Relaxed structures: SrAuSi3

In SrAuSi3, every Au atom was replaced by Zn, Ag or Cd. Each began in the structure of SrAuSi3, and the atoms and the lattice relaxed within its symmetry.

SrAuSi3 (I4mm), relaxed in PBE (VASP):
{"group": "I4mm", "cell": {"a": 4.431, "c": 10.037}, "sites": [["Au", "2a", 0, 0, 0.3681], ["Si", "2a", 0, 0, 0.6204], ["Si", "4b", 0, 0.5, 0.244], ["Sr", "2a", 0, 0, 0.0009]]}

SrAuSi3 (I4mm), relaxed in r2SCAN (GPAW):
{"group": "I4mm", "cell": {"a": 4.415, "c": 10.013}, "sites": [["Au", "2a", 0, 0, 0.3678], ["Si", "2a", 0, 0, 0.6201], ["Si", "4b", 0, 0.5, 0.2444], ["Sr", "2a", 0, 0, 0.0009]]}

SrAuSi3 (I4mm), relaxed in PBE+D3 (CP2K):
{"group": "I4mm", "cell": {"a": 4.387, "c": 9.903}, "sites": [["Au", "2a", 0, 0, 0.3677], ["Si", "2a", 0, 0, 0.6203], ["Si", "4b", 0, 0.5, 0.2436], ["Sr", "2a", 0, 0, 0.0024]]}

SrCdSi3 (I4mm), relaxed in PBE+D3 (CP2K):
{"group": "I4mm", "cell": {"a": 4.601, "c": 9.915}, "sites": [["Cd", "2a", 0, 0, 0.3765], ["Si", "2a", 0, 0, 0.6402], ["Si", "4b", 0, 0.5, 0.2343], ["Sr", "2a", 0, 0, 0.9922]]}

SrZnSi3 (I4mm), held on the lattice of SrAuSi3, relaxed in PBE (VASP):
{"group": "I4mm", "cell": {"a": 4.431, "c": 10.037}, "sites": [["Si", "2a", 0, 0, 0.6264], ["Si", "4b", 0, 0.5, 0.2428], ["Sr", "2a", 0, 0, 0.9953], ["Zn", "2a", 0, 0, 0.3702]]}
